Relaxed structures: Ba5P4

Biaxial strain was applied to Ba5P4 in the (001) plane. Positive strain is tensile. The atoms and the rest of the lattice relaxed, so that the only stress is the imposed one.

Ba5P4 (Cmce), relaxed in vdW-DF2 (VASP):
{"group": "Cmce", "cell": {"a": 17.007, "b": 8.579, "c": 8.66}, "sites": [["Ba", "4a", 0, 0, 0], ["Ba", "16g", 0.1475, 0.1671, 0.3389], ["P", "8d", 0.1967, 0, 0], ["P", "8f", 0, 0.0992, 0.5974]]}

Ba5P4 (Cmce), -1.5% biaxial strain in the (001) plane, relaxed in r2SCAN (our DFT code):
{"group": "Cmce", "cell": {"a": 16.377, "b": 8.27, "c": 8.558}, "sites": [["Ba", "4a", 0, 0, 0], ["Ba", "16g", 0.1471, 0.1683, 0.3352], ["P", "8d", 0.1978, 0, 0], ["P", "8f", 0, 0.0979, 0.595]]}

Ba5P4 (Cmce), -1.5% biaxial strain in the (001) plane, relaxed in PBEsol (our DFT code):
{"group": "Cmce", "cell": {"a": 16.1, "b": 8.134, "c": 8.419}, "sites": [["Ba", "4a", 0, 0, 0], ["Ba", "16g", 0.1466, 0.1694, 0.3336], ["P", "8d", 0.1989, 0, 0], ["P", "8f", 0, 0.0991, 0.5959]]}

Ba5P4 (Cmce), -1.5% biaxial strain in the (001) plane, relaxed in vdW-DF2 (VASP):
{"group": "Cmce", "cell": {"a": 16.751, "b": 8.451, "c": 8.743}, "sites": [["Ba", "4a", 0, 0, 0], ["Ba", "16g", 0.1472, 0.1674, 0.3372], ["P", "8d", 0.1974, 0, 0], ["P", "8f", 0, 0.0999, 0.5972]]}

Ba5P4 (Cmce), +1.5% biaxial strain in the (001) plane, relaxed in r2SCAN (our DFT code):
{"group": "Cmce", "cell": {"a": 16.876, "b": 8.522, "c": 8.409}, "sites": [["Ba", "4a", 0, 0, 0], ["Ba", "16g", 0.1476, 0.1669, 0.6607], ["P", "8d", 0.1958, 0, 0], ["P", "8f", 0, 0.0964, 0.4044]]}

Ba5P4 (Cmce), +1.5% biaxial strain in the (001) plane, relaxed in PBEsol (our DFT code):
{"group": "Cmce", "cell": {"a": 16.591, "b": 8.382, "c": 8.267}, "sites": [["Ba", "4a", 0, 0, 0], ["Ba", "16g", 0.1472, 0.1678, 0.6618], ["P", "8d", 0.1967, 0, 0], ["P", "8f", 0, 0.0977, 0.4036]]}

Ba5P4 (Cmce), +1.5% biaxial strain in the (001) plane, relaxed in vdW-DF2 (VASP):
{"group": "Cmce", "cell": {"a": 17.261, "b": 8.708, "c": 8.582}, "sites": [["Ba", "4a", 0, 0, 0], ["Ba", "16g", 0.1477, 0.1669, 0.6594], ["P", "8d", 0.1959, 0, 0], ["P", "8f", 0, 0.0986, 0.4025]]}

Ba5P4 (Cmce), +3% biaxial strain in the (001) plane, relaxed in r2SCAN (our DFT code):
{"group": "Cmce", "cell": {"a": 17.126, "b": 8.648, "c": 8.338}, "sites": [["Ba", "4a", 0, 0, 0], ["Ba", "16g", 0.1478, 0.1664, 0.6588], ["P", "8d", 0.195, 0, 0], ["P", "8f", 0, 0.0958, 0.4044]]}

Ba5P4 (Cmce), +3% biaxial strain in the (001) plane, relaxed in PBEsol (our DFT code):
{"group": "Cmce", "cell": {"a": 16.836, "b": 8.506, "c": 8.194}, "sites": [["Ba", "4a", 0, 0, 0], ["Ba", "16g", 0.1475, 0.1672, 0.6596], ["P", "8d", 0.1958, 0, 0], ["P", "8f", 0, 0.0972, 0.4037]]}

Ba5P4 (Cmce), +3% biaxial strain in the (001) plane, relaxed in vdW-DF2 (VASP):
{"group": "Cmce", "cell": {"a": 17.516, "b": 8.837, "c": 8.505}, "sites": [["Ba", "4a", 0, 0, 0], ["Ba", "16g", 0.1479, 0.1669, 0.6577], ["P", "8d", 0.1952, 0, 0], ["P", "8f", 0, 0.0982, 0.4027]]}

Ba5P4 (Cmce), +3% biaxial strain in the (001) plane, other dimensions held, relaxed in r2SCAN (our DFT code):
{"group": "Cmce", "cell": {"a": 17.126, "b": 8.648, "c": 8.483}, "sites": [["Ba", "4a", 0, 0, 0], ["Ba", "16g", 0.1478, 0.1655, 0.6586], ["P", "8d", 0.1946, 0, 0], ["P", "8f", 0, 0.0954, 0.4052]]}

Ba5P4 (Cmce), +3% biaxial strain in the (001) plane, other dimensions held, relaxed in PBEsol (our DFT code):
{"group": "Cmce", "cell": {"a": 16.836, "b": 8.506, "c": 8.342}, "sites": [["Ba", "4a", 0, 0, 0], ["Ba", "16g", 0.1475, 0.1661, 0.6594], ["P", "8d", 0.1953, 0, 0], ["P", "8f", 0, 0.0967, 0.4044]]}

Ba5P4 (Cmce), +3% biaxial strain in the (001) plane, other dimensions held, relaxed in vdW-DF2 (VASP):
{"group": "Cmce", "cell": {"a": 17.516, "b": 8.837, "c": 8.661}, "sites": [["Ba", "4a", 0, 0, 0], ["Ba", "16g", 0.1479, 0.1659, 0.6574], ["P", "8d", 0.1949, 0, 0], ["P", "8f", 0, 0.0977, 0.4034]]}
